Relaxed structures: FeB4

A uniaxial stress strained FeB4 along [010]. Positive strain is tensile. The atoms and the rest of the lattice relaxed, so that the only stress is the imposed one.

FeB4 (Pnnm), relaxed in OFR2 (VASP):
{"group": "Pnnm", "cell": {"a": 4.519, "b": 5.266, "c": 3.005}, "sites": [["B", "4g", 0.1622, 0.3723, 0], ["B", "4g", 0.2494, 0.6872, 0], ["Fe", "2a", 0, 0, 0]]}

FeB4 (Pnnm), +1% uniaxial strain along [010], relaxed in r2SCAN (VASP):
{"group": "Pnnm", "cell": {"a": 4.5, "b": 5.306, "c": 2.995}, "sites": [["B", "4g", 0.1637, 0.3741, 0], ["B", "4g", 0.2465, 0.6877, 0], ["Fe", "2a", 0, 0, 0]]}

FeB4 (Pnnm), +1% uniaxial strain along [010], relaxed in PBEsol (VASP):
{"group": "Pnnm", "cell": {"a": 4.46, "b": 5.318, "c": 2.98}, "sites": [["B", "4g", 0.1623, 0.3751, 0], ["B", "4g", 0.2493, 0.6881, 0], ["Fe", "2a", 0, 0, 0]]}

FeB4 (Pnnm), +1% uniaxial strain along [010], relaxed in OFR2 (VASP):
{"group": "Pnnm", "cell": {"a": 4.506, "b": 5.318, "c": 2.998}, "sites": [["B", "4g", 0.1635, 0.3736, 0], ["B", "4g", 0.2479, 0.6876, 0], ["Fe", "2a", 0, 0, 0]]}

FeB4 (Pnnm), +2% uniaxial strain along [010], relaxed in r2SCAN (VASP):
{"group": "Pnnm", "cell": {"a": 4.49, "b": 5.359, "c": 2.987}, "sites": [["B", "4g", 0.1647, 0.3757, 0], ["B", "4g", 0.2453, 0.6884, 0], ["Fe", "2a", 0, 0, 0]]}

FeB4 (Pnnm), +2% uniaxial strain along [010], relaxed in PBEsol (VASP):
{"group": "Pnnm", "cell": {"a": 4.45, "b": 5.371, "c": 2.969}, "sites": [["B", "4g", 0.1631, 0.3768, 0], ["B", "4g", 0.248, 0.6889, 0], ["Fe", "2a", 0, 0, 0]]}

FeB4 (Pnnm), +2% uniaxial strain along [010], relaxed in OFR2 (VASP):
{"group": "Pnnm", "cell": {"a": 4.495, "b": 5.371, "c": 2.989}, "sites": [["B", "4g", 0.1646, 0.3751, 0], ["B", "4g", 0.2466, 0.6883, 0], ["Fe", "2a", 0, 0, 0]]}

FeB4 (Pnnm), +3% uniaxial strain along [010], relaxed in r2SCAN (VASP):
{"group": "Pnnm", "cell": {"a": 4.481, "b": 5.411, "c": 2.978}, "sites": [["B", "4g", 0.1651, 0.3773, 0], ["B", "4g", 0.2444, 0.6892, 0], ["Fe", "2a", 0, 0, 0]]}

FeB4 (Pnnm), +3% uniaxial strain along [010], relaxed in PBEsol (VASP):
{"group": "Pnnm", "cell": {"a": 4.441, "b": 5.423, "c": 2.959}, "sites": [["B", "4g", 0.1636, 0.3786, 0], ["B", "4g", 0.247, 0.6898, 0], ["Fe", "2a", 0, 0, 0]]}

FeB4 (Pnnm), +3% uniaxial strain along [010], relaxed in OFR2 (VASP):
{"group": "Pnnm", "cell": {"a": 4.485, "b": 5.423, "c": 2.98}, "sites": [["B", "4g", 0.1652, 0.3768, 0], ["B", "4g", 0.2456, 0.6892, 0], ["Fe", "2a", 0, 0, 0]]}

FeB4 (Pnnm), +3% uniaxial strain along [010], other dimensions held, relaxed in r2SCAN (VASP):
{"group": "Pnnm", "cell": {"a": 4.514, "b": 5.411, "c": 3.001}, "sites": [["B", "4g", 0.1658, 0.3761, 0], ["B", "4g", 0.2439, 0.6885, 0], ["Fe", "2a", 0, 0, 0]]}

FeB4 (Pnnm), +3% uniaxial strain along [010], other dimensions held, relaxed in PBEsol (VASP):
{"group": "Pnnm", "cell": {"a": 4.47, "b": 5.423, "c": 2.99}, "sites": [["B", "4g", 0.1643, 0.3772, 0], ["B", "4g", 0.2469, 0.689, 0], ["Fe", "2a", 0, 0, 0]]}

FeB4 (Pnnm), +3% uniaxial strain along [010], other dimensions held, relaxed in OFR2 (VASP):
{"group": "Pnnm", "cell": {"a": 4.521, "b": 5.423, "c": 3.004}, "sites": [["B", "4g", 0.1658, 0.3755, 0], ["B", "4g", 0.2452, 0.6883, 0], ["Fe", "2a", 0, 0, 0]]}
